Relaxed structures: Zn3InAlO6

In Zn3InAlO6, every Zn atom was replaced by Mg or Cd. Each began in the structure of Zn3InAlO6, and the atoms and the lattice relaxed within its symmetry.

Mg3InAlO6 (R3m), unstable to distortion according to a learned potential, relaxed in PBEsol (VASP):
{"group": "R3m", "cell": {"a": 3.319, "c": 41.148}, "sites": [["Al", "3a", 0, 0, 0.0019], ["In", "3a", 0, 0, 0.8641], ["Mg", "3a", 0, 0, 0.1311], ["Mg", "3a", 0, 0, 0.2657], ["Mg", "3a", 0, 0, 0.7369], ["O", "3a", 0, 0, 0.0827], ["O", "3a", 0, 0, 0.1905], ["O", "3a", 0, 0, 0.3128], ["O", "3a", 0, 0, 0.6882], ["O", "3a", 0, 0, 0.8093], ["O", "3a", 0, 0, 0.9166]]}

Cd3InAlO6 (R3m), unstable to distortion according to a learned potential, relaxed in PBEsol (VASP):
{"group": "R3m", "cell": {"a": 3.434, "c": 45.544}, "sites": [["Al", "3a", 0, 0, 0.998], ["Cd", "3a", 0, 0, 0.1316], ["Cd", "3a", 0, 0, 0.265], ["Cd", "3a", 0, 0, 0.731], ["In", "3a", 0, 0, 0.865], ["O", "3a", 0, 0, 0.0837], ["O", "3a", 0, 0, 0.199], ["O", "3a", 0, 0, 0.3136], ["O", "3a", 0, 0, 0.6829], ["O", "3a", 0, 0, 0.8173], ["O", "3a", 0, 0, 0.913]]}

Cd3InAlO6 (R3m), held on the lattice of Zn3InAlO6, relaxed in PBEsol (VASP):
{"group": "R3m", "cell": {"a": 3.299, "c": 41.709}, "sites": [["Al", "3a", 0, 0, 0.9981], ["Cd", "3a", 0, 0, 0.1312], ["Cd", "3a", 0, 0, 0.2658], ["Cd", "3a", 0, 0, 0.7307], ["In", "3a", 0, 0, 0.8651], ["O", "3a", 0, 0, 0.0825], ["O", "3a", 0, 0, 0.1994], ["O", "3a", 0, 0, 0.3149], ["O", "3a", 0, 0, 0.6818], ["O", "3a", 0, 0, 0.8163], ["O", "3a", 0, 0, 0.9142]]}
